Relaxed structures: Cd6S5Se

One point defect at a time was put into Cd6S5Se: Cd vacancy (site 3 of 4); Cd interstitial. The perfect cell has 24 atoms. Its lattice was held, and the atoms relaxed.

A neutral Cd vacancy (site 3 of 4) in Cd6S5Se (Pmmm), 24-atom cell, relaxed in r2SCAN:
23
Lattice="-3.8826 5.4964 0 -3.8826 -5.4964 0 3.8826 0 11.656" pbc="T T T"
Cd -3.883 0 0.05
Cd 0 0 0.081
S -5.791 0 1.82
S -1.974 0 1.82
Cd -1.941 -2.748 1.979
Cd -1.941 2.748 1.979
Cd -3.883 0 3.762
S -3.883 -2.562 3.867
S -3.883 2.562 3.867
Cd -1.941 -2.748 5.772
Cd -1.941 2.748 5.772
Se -1.915 0 5.901
Se 1.915 0 5.901
S 0 -2.74 7.81
Cd -3.883 0 7.82
S 0 2.74 7.81
Cd 0 0 7.883
Cd -1.941 -2.748 9.727
S -1.942 0 9.736
S 1.942 0 9.736
Cd -1.941 2.748 9.727
S 0 -2.787 11.633
S 0 2.787 11.633

A neutral Cd vacancy (site 3 of 4) in Cd6S5Se (Pmmm), 24-atom cell, relaxed in PBEsol:
23
Lattice="-3.8378 5.4436 0 -3.8378 -5.4436 0 3.8378 0 11.5401" pbc="T T T"
Cd -3.838 0 0.049
Cd 0 0 0.071
S -5.729 0 1.8
S -1.947 0 1.8
Cd -1.919 -2.722 1.957
Cd -1.919 2.722 1.957
Cd -3.838 0 3.729
S -3.838 -2.531 3.829
S -3.838 2.531 3.829
Cd -1.919 -2.722 5.718
Cd -1.919 2.722 5.718
Se -1.883 0 5.841
Se 1.883 0 5.841
S 0 -2.715 7.731
Cd -3.838 0 7.734
S 0 2.715 7.731
Cd 0 0 7.814
Cd -1.919 -2.722 9.63
S -1.923 0 9.643
S 1.923 0 9.643
Cd -1.919 2.722 9.63
S 0 -2.758 11.518
S 0 2.758 11.518

A neutral Cd interstitial in Cd6S5Se (Pmmm), 24-atom cell, relaxed in r2SCAN:
{"group": "Fmm2", "cell": {"a": 7.765, "b": 23.312, "c": 10.993}, "sites": [["Cd", "4a", 0, 0, 0.3975], ["Cd", "8c", 0, 0.091, 0.7377], ["Cd", "8c", 0, 0.0992, 0.2284], ["Cd", "8c", 0, 0.2495, 0.2388], ["Cd", "8d", 0.1899, 0, 0.008], ["Cd", "16e", 0.2485, 0.1715, 0.4872], ["S", "8c", 0, 0.0911, 0.9877], ["S", "8c", 0, 0.0965, 0.4958], ["S", "8c", 0, 0.2479, 0.9898], ["S", "16e", 0.2467, 0.1705, 0.74], ["Se", "8d", 0.2377, 0, 0.7419]]}

A neutral Cd interstitial in Cd6S5Se (Pmmm), 24-atom cell, relaxed in PBEsol:
{"group": "Fmm2", "cell": {"a": 7.676, "b": 23.08, "c": 10.887}, "sites": [["Cd", "4a", 0, 0, 0.39], ["Cd", "8c", 0, 0.0918, 0.7385], ["Cd", "8c", 0, 0.0993, 0.2278], ["Cd", "8c", 0, 0.2492, 0.2392], ["Cd", "8d", 0.1913, 0, 0.0088], ["Cd", "16e", 0.2475, 0.1714, 0.4874], ["S", "8c", 0, 0.091, 0.9874], ["S", "8c", 0, 0.0951, 0.4972], ["S", "8c", 0, 0.2479, 0.9902], ["S", "16e", 0.2462, 0.1707, 0.7403], ["Se", "8d", 0.2314, 0, 0.7418]]}
